Relaxed structures: Ti5Ge3

Biaxial strain was applied to Ti5Ge3 in the (0001) plane. Positive strain is tensile. The atoms and the rest of the lattice relaxed, so that the only stress is the imposed one.

Ti5Ge3 (P63/mcm), -2% biaxial strain in the (0001) plane, relaxed in PBEsol (GPAW):
{"group": "P6_3/mcm", "cell": {"a": 7.351, "c": 5.197}, "sites": [["Ge", "6g", 0, 0.3914, 0.75], ["Ti", "4d", "1/3", "2/3", 0], ["Ti", "6g", 0, 0.2486, 0.25]]}

Ti5Ge3 (P63/mcm), -1% biaxial strain in the (0001) plane, relaxed in PBEsol (GPAW):
{"group": "P6_3/mcm", "cell": {"a": 7.426, "c": 5.173}, "sites": [["Ge", "6g", 0, 0.3908, 0.75], ["Ti", "4d", "1/3", "2/3", 0], ["Ti", "6g", 0, 0.2492, 0.25]]}

Ti5Ge3 (P63/mcm), +1% biaxial strain in the (0001) plane, relaxed in PBEsol (GPAW):
{"group": "P6_3/mcm", "cell": {"a": 7.576, "c": 5.131}, "sites": [["Ge", "6g", 0, 0.3896, 0.75], ["Ti", "4d", "1/3", "2/3", 0], ["Ti", "6g", 0, 0.2504, 0.25]]}

Ti5Ge3 (P63/mcm), +2% biaxial strain in the (0001) plane, relaxed in PBEsol (GPAW):
{"group": "P6_3/mcm", "cell": {"a": 7.651, "c": 5.113}, "sites": [["Ge", "6g", 0, 0.389, 0.75], ["Ti", "4d", "1/3", "2/3", 0], ["Ti", "6g", 0, 0.251, 0.25]]}

Ti5Ge3 (P63/mcm), +2% biaxial strain in the (0001) plane, other dimensions held, relaxed in PBEsol (GPAW):
{"group": "P6_3/mcm", "cell": {"a": 7.651, "c": 5.151}, "sites": [["Ge", "6g", 0, 0.3888, 0.75], ["Ti", "4d", "1/3", "2/3", 0], ["Ti", "6g", 0, 0.2517, 0.25]]}
